Relaxed structures: Fe3Ga

The outermost plane of Fe on both faces of a (10-10) film of Fe3Ga was replaced by Ti, Co or Ni. The film has 24 atoms in its cell. They relaxed, at the in-plane lattice that an earlier step gave it.

A (10-10) film of Fe3Ga, about 13 Å thick, spin-polarized, relaxed in PBEsol:
24
Lattice="5.0935 0 0 0 4.1098 0 0 0 24.7628" pbc="T T F"
Ga 0 1.027 6.488
Fe 2.547 1.027 6.716
Fe 1.311 3.082 7.265
Fe 3.782 3.082 7.265
Fe 1.317 1.027 8.708
Fe 3.777 1.027 8.708
Fe 2.547 3.082 9.383
Ga 0 3.082 9.453
Ga 2.547 1.027 10.922
Fe 0 1.027 10.983
Fe 1.225 3.082 11.676
Fe 3.869 3.082 11.676
Fe 1.225 1.027 13.087
Fe 3.869 1.027 13.087
Fe 0 3.082 13.78
Ga 2.547 3.082 13.84
Ga 0 1.027 15.309
Fe 2.547 1.027 15.38
Fe 1.317 3.082 16.055
Fe 3.777 3.082 16.055
Fe 1.311 1.027 17.498
Fe 3.782 1.027 17.498
Fe 2.547 3.082 18.046
Ga 0 3.082 18.275

A (10-10) film of Fe3Ga, about 13 Å thick, spin-polarized, relaxed in r2SCAN:
24
Lattice="5.0935 0 0 0 4.1098 0 0 0 24.7628" pbc="T T F"
Ga 0 1.027 6.179
Fe 2.547 1.027 6.357
Fe 1.295 3.082 7.068
Fe 3.799 3.082 7.068
Fe 1.322 1.027 8.475
Fe 3.771 1.027 8.475
Ga 0 3.082 9.33
Fe 2.547 3.082 9.312
Fe 0 1.027 10.829
Ga 2.547 1.027 10.832
Fe 1.207 3.082 11.688
Fe 3.886 3.082 11.688
Fe 1.207 1.027 13.075
Fe 3.886 1.027 13.075
Fe 0 3.082 13.934
Ga 2.547 3.082 13.93
Ga 0 1.027 15.433
Fe 2.547 1.027 15.451
Fe 1.322 3.082 16.287
Fe 3.771 3.082 16.287
Fe 1.295 1.027 17.694
Fe 3.799 1.027 17.694
Fe 2.547 3.082 18.406
Ga 0 3.082 18.584

A (10-10) film of Fe3Ga, about 13 Å thick, with Ti for the outermost Fe, spin-polarized, relaxed in PBEsol (doubtful):
24
Lattice="5.0935 0 0 0 4.1098 0 0 0 24.7867" pbc="T T F"
Ga 0 1.027 6.52
Ti 2.547 1.027 6.678
Fe 1.223 3.082 7.297
Fe 3.87 3.082 7.297
Fe 1.313 1.027 8.738
Fe 3.781 1.027 8.738
Fe 2.547 3.082 9.31
Ga 0 3.082 9.496
Ga 2.547 1.027 10.929
Fe 0 1.027 11.029
Fe 1.238 3.082 11.675
Fe 3.856 3.082 11.675
Fe 1.238 1.027 13.111
Fe 3.856 1.027 13.111
Fe 0 3.082 13.758
Ga 2.547 3.082 13.858
Ga 0 1.027 15.291
Fe 2.547 1.027 15.476
Fe 1.313 3.082 16.049
Fe 3.781 3.082 16.049
Fe 1.223 1.027 17.49
Fe 3.87 1.027 17.49
Ti 2.547 3.082 18.109
Ga 0 3.082 18.267

A (10-10) film of Fe3Ga, about 13 Å thick, with Ti for the outermost Fe, spin-polarized, relaxed in r2SCAN (doubtful):
24
Lattice="5.0935 0 0 0 4.1098 0 0 0 24.7867" pbc="T T F"
Ti 2.547 1.027 6.106
Ga 0 1.027 6.193
Fe 1.311 3.082 7.051
Fe 3.783 3.082 7.051
Fe 1.348 1.027 8.457
Fe 3.746 1.027 8.457
Ga 0 3.082 9.312
Fe 2.547 3.082 9.369
Fe 0 1.027 10.822
Ga 2.547 1.027 10.847
Fe 1.207 3.082 11.698
Fe 3.886 3.082 11.698
Fe 1.207 1.027 13.089
Fe 3.886 1.027 13.089
Ga 2.547 3.082 13.939
Fe 0 3.082 13.965
Fe 2.547 1.027 15.418
Ga 0 1.027 15.474
Fe 1.348 3.082 16.33
Fe 3.746 3.082 16.33
Fe 1.311 1.027 17.736
Fe 3.783 1.027 17.736
Ga 0 3.082 18.594
Ti 2.547 3.082 18.681

A (10-10) film of Fe3Ga, about 13 Å thick, with Co for the outermost Fe, spin-polarized, relaxed in PBEsol:
24
Lattice="5.0935 0 0 0 4.1098 0 0 0 24.7867" pbc="T T F"
Ga 0 1.027 6.491
Co 2.547 1.027 6.739
Fe 1.322 3.082 7.249
Fe 3.771 3.082 7.249
Fe 1.312 1.027 8.725
Fe 3.782 1.027 8.725
Fe 2.547 3.082 9.404
Ga 0 3.082 9.454
Ga 2.547 1.027 10.937
Fe 0 1.027 10.991
Fe 1.223 3.082 11.687
Fe 3.871 3.082 11.687
Fe 1.223 1.027 13.099
Fe 3.871 1.027 13.099
Fe 0 3.082 13.795
Ga 2.547 3.082 13.85
Ga 0 1.027 15.333
Fe 2.547 1.027 15.383
Fe 1.312 3.082 16.062
Fe 3.782 3.082 16.062
Fe 1.322 1.027 17.538
Fe 3.771 1.027 17.538
Co 2.547 3.082 18.048
Ga 0 3.082 18.296

A (10-10) film of Fe3Ga, about 13 Å thick, with Co for the outermost Fe, spin-polarized, relaxed in r2SCAN:
24
Lattice="5.0935 0 0 0 4.1098 0 0 0 24.7867" pbc="T T F"
Ga 0 1.027 6.187
Co 2.547 1.027 6.496
Fe 1.293 3.082 7.049
Fe 3.801 3.082 7.049
Fe 1.317 1.027 8.501
Fe 3.777 1.027 8.501
Ga 0 3.082 9.324
Fe 2.547 3.082 9.302
Fe 0 1.027 10.834
Ga 2.547 1.027 10.844
Fe 1.208 3.082 11.701
Fe 3.886 3.082 11.701
Fe 1.208 1.027 13.086
Fe 3.886 1.027 13.086
Ga 2.547 3.082 13.943
Fe 0 3.082 13.952
Ga 0 1.027 15.463
Fe 2.547 1.027 15.485
Fe 1.317 3.082 16.286
Fe 3.777 3.082 16.286
Fe 1.293 1.027 17.738
Fe 3.801 1.027 17.738
Co 2.547 3.082 18.291
Ga 0 3.082 18.6

A (10-10) film of Fe3Ga, about 13 Å thick, with Ni for the outermost Fe, spin-polarized, relaxed in PBEsol:
24
Lattice="5.0935 0 0 0 4.1098 0 0 0 24.7867" pbc="T T F"
Ga 0 1.027 6.485
Ni 2.547 1.027 6.674
Fe 1.3 3.082 7.259
Fe 3.793 3.082 7.259
Fe 1.304 1.027 8.717
Fe 3.79 1.027 8.717
Fe 2.547 3.082 9.377
Ga 0 3.082 9.468
Ga 2.547 1.027 10.925
Fe 0 1.027 10.989
Fe 1.223 3.082 11.692
Fe 3.871 3.082 11.692
Fe 1.223 1.027 13.095
Fe 3.871 1.027 13.095
Fe 0 3.082 13.798
Ga 2.547 3.082 13.862
Ga 0 1.027 15.318
Fe 2.547 1.027 15.41
Fe 1.304 3.082 16.07
Fe 3.79 3.082 16.07
Fe 1.3 1.027 17.528
Fe 3.793 1.027 17.528
Ni 2.547 3.082 18.113
Ga 0 3.082 18.302

A (10-10) film of Fe3Ga, about 13 Å thick, with Ni for the outermost Fe, spin-polarized, relaxed in r2SCAN:
24
Lattice="5.0935 0 0 0 4.1098 0 0 0 24.7867" pbc="T T F"
Ga 0 1.027 6.165
Ni 2.547 1.027 6.387
Fe 1.316 3.082 7.037
Fe 3.777 3.082 7.037
Fe 1.314 1.027 8.487
Fe 3.779 1.027 8.487
Ga 0 3.082 9.32
Fe 2.547 3.082 9.293
Fe 0 1.027 10.821
Ga 2.547 1.027 10.831
Fe 1.21 3.082 11.711
Fe 3.883 3.082 11.711
Fe 1.21 1.027 13.076
Fe 3.883 1.027 13.076
Fe 0 3.082 13.966
Ga 2.547 3.082 13.956
Ga 0 1.027 15.467
Fe 2.547 1.027 15.493
Fe 1.314 3.082 16.3
Fe 3.779 3.082 16.3
Fe 1.316 1.027 17.75
Fe 3.777 1.027 17.75
Ni 2.547 3.082 18.4
Ga 0 3.082 18.622
